Computed properties of Lu2ZnSi (P4/mmm)

This crystal was derived from La2ZnSi (P4/mmm) by replacing La by Lu.

VASP relaxed the cell in PBEsol, with PBE PAW potentials (Si, Zn, Lu), a 500 eV cutoff, Gaussian smearing of 0.1 eV. A copy was also relaxed with the hybrid HSE06 (our DFT code), the machine-learned potential SevenNet-0 and r2SCAN (our DFT code).

Computing times, on virtual CPUs of a shared Intel Xeon server
Method | k-points | One run
PBEsol (VASP) | 7×7×9 | not given
TM (VASP) | 7×7×9 | not given
r2SCAN (our DFT code) | 7×7×9 | 46 s on 1 CPU
HSE06 (our DFT code) | 6×6×7 | 96 s on 16 CPUs
SevenNet-0 | n/a | under 1 s on 1 CPU
One run is the wall time to compute the 4-atom cell from scratch, at fixed geometry with those k-points, plus any analysis of its bands, orbitals and charges, which differs between methods.

The Fermi velocity is from interpolated bands, which at times puts it 10 to 20% too low. HSE06 tends to make a metal's bands too wide and its moments too large, so a GGA is often nearer to measurement. The density of states is a broadened average over interpolated bands, and can be 20% or more from the value at the Fermi level itself.

Property | Method and value
Formation energy (eV/atom) | PBEsol gives −0.470, HSE06 gives −0.445, SevenNet-0 gives −0.524, r2SCAN gives −0.471
Volume per atom (Å³) | PBEsol gives 19.51, HSE06 gives 20.55, SevenNet-0 gives 20.19, r2SCAN gives 20.00
Bulk modulus (GPa) | SevenNet-0 gives 76
Density of states at E_F (states/eV per atom) | PBEsol gives 0.46, HSE06 gives 0.35, r2SCAN gives 0.45
Highest phonon at Γ (cm⁻¹) | SevenNet-0 gives 201, r2SCAN gives 237
Mean Fermi velocity (10⁵ m/s) | PBEsol gives 4.7, HSE06 gives 5.8, r2SCAN gives 4.9

It has no band gap in PBEsol, and the states at the Fermi level are mainly Lu d. It has none in HSE06 either.

At 0 K, r2SCAN finds no imaginary vibration at the zone centre.

data_Lu2ZnSi
_symmetry_space_group_name_H-M 'P4/mmm'
_symmetry_Int_Tables_number 123
_cell_length_a 4.682
_cell_length_b 4.682
_cell_length_c 3.56
_cell_angle_alpha 90
_cell_angle_beta 90
_cell_angle_gamma 90
loop_
_atom_site_label
_atom_site_fract_x
_atom_site_fract_y
_atom_site_fract_z
Si1 0.5 0.5 0
Zn1 0 0 0
Lu1 0 0.5 0.5